Crystal record: BaCrFeP2O8 (R3)

BaCrFeP2O8 was derived from BaFe2P2O8 (R-3) by replacing 50% of the Fe by Ni in an ordered pattern, then replacing Ni by Cr.

We optimised the atoms and lattice with plane-wave r2SCAN in VASP, keeping the symmetry. For comparison we relaxed it with PBEsol (VASP) and the machine-learned potential CHGNet 0.3.0.

Computing times, on virtual CPUs of a shared AMD EPYC server
Method | k-points | One run
r2SCAN (VASP) | 8×8×8 | 12 min on 16 CPUs
PBEsol (VASP) | 8×8×8 | 4.4 min on 16 CPUs
CHGNet 0.3.0 | n/a | under 1 s on 1 CPU
One run is the wall time to compute the 13-atom cell from scratch, at fixed geometry with those k-points, plus any analysis of its bands, orbitals and charges, which differs between methods.

A machine-learned potential finds that this structure, once disturbed, distorts and gains at least 10 meV per atom. The formation energy's elemental references include orthorhombic P. Bulk BaCrFeP2O8 was computed with parallel spins. At its relaxed geometry under PBEsol, one antiparallel start ends about 175 meV per magnetic atom higher, and no other order was tried.

data_BaCrFeP2O8
_symmetry_space_group_name_H-M 'R3'
_symmetry_Int_Tables_number 146
_cell_length_a 4.815
_cell_length_b 4.815
_cell_length_c 23.527
_cell_angle_alpha 90
_cell_angle_beta 90
_cell_angle_gamma 120
loop_
_atom_site_label
_atom_site_fract_x
_atom_site_fract_y
_atom_site_fract_z
O1 0 0 0.3613
O2 0 0 0.6388
O3 0.0321 0.3589 0.2194
O4 0.309 0.3506 0.1139
P1 0 0 0.4256
P2 0 0 0.5745
Cr1 0 0 0.1683
Fe1 0 0 0.8311
Ba1 0 0 0.0004

Method | Band gap (eV) | Formation energy (eV/atom) | Spin moment per atom (μB) | Volume per atom (Å³)
r2SCAN | 0.29 | −2.471 | 0.46 | 12.11
PBEsol | 0.00 | −2.231 | 0.46 | 11.91
CHGNet 0.3.0 | n/a | n/a | n/a | 13.06

The r2SCAN gap is so narrow that the bands may be crossed or inverted. PBEsol+DMFT in the program w2dynamics has no result, as its Monte Carlo chains stayed in different states.

At 0 K, CHGNet 0.3.0 finds it unstable, with imaginary vibration at the zone centre (down to 146i cm⁻¹).